Relaxed structures: Sc2RuCu

Superlattices of Sc2RuCu and Sc2RuLi were built with (001) interfaces. Each has n planes of Cu and then n of Li, and n was varied. Each stands free: its atoms and lattice relaxed, so the two kinds of layer share one in-plane lattice. The two pure crystals are given unstrained, in the same structure.

Sc4Ru2LiCu (P4/mmm), 1 + 1 superlattice, relaxed in PBEsol:
{"group": "P4/mmm", "cell": {"a": 4.533, "c": 6.41}, "sites": [["Cu", "1b", 0, 0, 0.5], ["Li", "1c", 0.5, 0.5, 0], ["Ru", "1a", 0, 0, 0], ["Ru", "1d", 0.5, 0.5, 0.5], ["Sc", "4i", 0, 0.5, 0.2543]]}

Sc4Ru2LiCu (P4/mmm), 1 + 1 superlattice, relaxed in HSE06:
{"group": "P4/mmm", "cell": {"a": 4.576, "c": 6.47}, "sites": [["Cu", "1b", 0, 0, 0.5], ["Li", "1c", 0.5, 0.5, 0], ["Ru", "1a", 0, 0, 0], ["Ru", "1d", 0.5, 0.5, 0.5], ["Sc", "4i", 0, 0.5, 0.2535]]}

Sc4Ru2LiCu (P4/nmm), 2 + 2 superlattice, relaxed in PBEsol:
{"group": "P4/nmm", "origin": 2, "cell": {"a": 4.532, "c": 12.808}, "sites": [["Cu", "2c", 0.25, 0.25, 0.3769], ["Li", "2c", 0.25, 0.25, 0.8735], ["Ru", "2c", 0.25, 0.25, 0.1264], ["Ru", "2c", 0.25, 0.25, 0.6234], ["Sc", "2a", 0.25, 0.75, 0], ["Sc", "2b", 0.25, 0.75, 0.5], ["Sc", "4f", 0.25, 0.75, 0.2536]]}

Sc4Ru2LiCu (P4/nmm), 2 + 2 superlattice, relaxed in HSE06:
{"group": "P4/nmm", "origin": 2, "cell": {"a": 4.569, "c": 12.966}, "sites": [["Cu", "2c", 0.25, 0.25, 0.3765], ["Li", "2c", 0.25, 0.25, 0.8738], ["Ru", "2c", 0.25, 0.25, 0.1264], ["Ru", "2c", 0.25, 0.25, 0.6236], ["Sc", "2a", 0.25, 0.75, 0], ["Sc", "2b", 0.25, 0.75, 0.5], ["Sc", "4f", 0.25, 0.75, 0.2529]]}

Sc2RuLi (Fm-3m), relaxed in r2SCAN:
{"group": "Fm-3m", "cell": {"a": 6.52}, "sites": [["Li", "4b", 0, 0, 0.5], ["Ru", "4a", 0, 0, 0], ["Sc", "8c", 0.25, 0.25, 0.25]]}

Sc2RuLi (Fm-3m), relaxed in HSE06:
{"group": "Fm-3m", "cell": {"a": 6.51}, "sites": [["Li", "4b", 0, 0, 0.5], ["Ru", "4a", 0, 0, 0], ["Sc", "8c", 0.25, 0.25, 0.25]]}
